Hexagonal YCoAl9 from first principles

The starting structure is that of CaNiAl9 (P63/mmc), with Ni replaced by Co, and Ca replaced by Y.

VASP relaxed the atoms and the lattice in PBE, with PBE PAW potentials (Al, Co, Y_sv), a 520 eV cutoff, Gaussian smearing of 0.1 eV and 4×4×3 k-points along the computed cell's own vectors. The spins are collinear and spin–orbit coupling is left out, so no moment has an orbital part. An atom's moment is the part within a sphere round it, so the atoms' moments needn't add up to the cell's.

Computing times, on virtual CPUs of a shared Intel Xeon server
Method | k-points | Work | Runs | Total CPU time
PBE (VASP) | 4×4×3 | 1 cell of 22 atoms, relaxed | 3 | 31 min
A total includes any relaxation, mostly from another method's geometry, and further runs for band edges, spin states, other properties or references, whose cells and meshes can differ.

A machine-learned potential finds that the relaxed structure, once disturbed, distorts and gains about 6 meV per atom or more. The PBE formation energy is against the pure elements, each relaxed by the same method, and has no fitted corrections. In a test on known compounds, such values lay typically 0.05 eV per atom from measured enthalpies, and over 0.18 in one case of ten. It doesn't show whether the crystal is stable against other compounds.

The crystal is hexagonal (P63/mmc). Its 22-atom cell in JSON:
{"lattice_angstrom": [[7.476, 0.0, 0.0], [-3.738, 6.4744, 0.0], [0.0, 0.0, 7.9396]], "species": ["Al", "Al", "Al", "Al", "Al", "Al", "Al", "Al", "Al", "Al", "Al", "Al", "Al", "Al", "Al", "Al", "Al", "Al", "Co", "Co", "Y", "Y"], "fractional": [[0.9526, 0.4763, 0.75], [0.4763, 0.9526, 0.25], [0.4763, 0.5237, 0.25], [0.5237, 0.4763, 0.75], [0.5237, 0.0474, 0.75], [0.0474, 0.5237, 0.25], [0.4167, 0.2083, 0.0188], [0.2083, 0.4167, 0.5188], [0.2083, 0.7917, 0.5188], [0.7917, 0.2083, 0.0188], [0.7917, 0.5833, 0.0188], [0.5833, 0.7917, 0.9812], [0.2083, 0.4167, 0.9812], [0.5833, 0.7917, 0.5188], [0.2083, 0.7917, 0.9812], [0.7917, 0.2083, 0.4812], [0.4167, 0.2083, 0.4812], [0.7917, 0.5833, 0.4812], [0.6667, 0.3333, 0.25], [0.3333, 0.6667, 0.75], [0.0, 0.0, 0.75], [0.0, 0.0, 0.25]]}

Spin moments in μB, in the same order of atoms:
PBE: 0.00 0.00 0.00 0.00 0.00 0.00 0.00 0.00 0.00 0.00 0.00 0.00 0.00 0.00 0.00 0.00 0.00 0.00 0.00 0.00 0.00 0.00

Net spin moment of the 22-atom cell: PBE gives 0.00 μB
Formation energy: PBE gives −0.251 eV/atom
Volume: PBE gives 17.47 Å³ per atom

In PBE the state given has no atom with a moment of 0.1 μB or more, and no gap or one of under 0.1 eV. Its spins started with sizes of 2.5 μB on Co. The crystal was first relaxed from a start with parallel spins, and one other pattern of signs was then tried at that geometry. That ended with much the same moments as the first. An order that wasn't tried may lie lower. The relaxation kept the symmetry of the atoms and their starting spins. Any distortions of under 0.02 Å were then averaged out.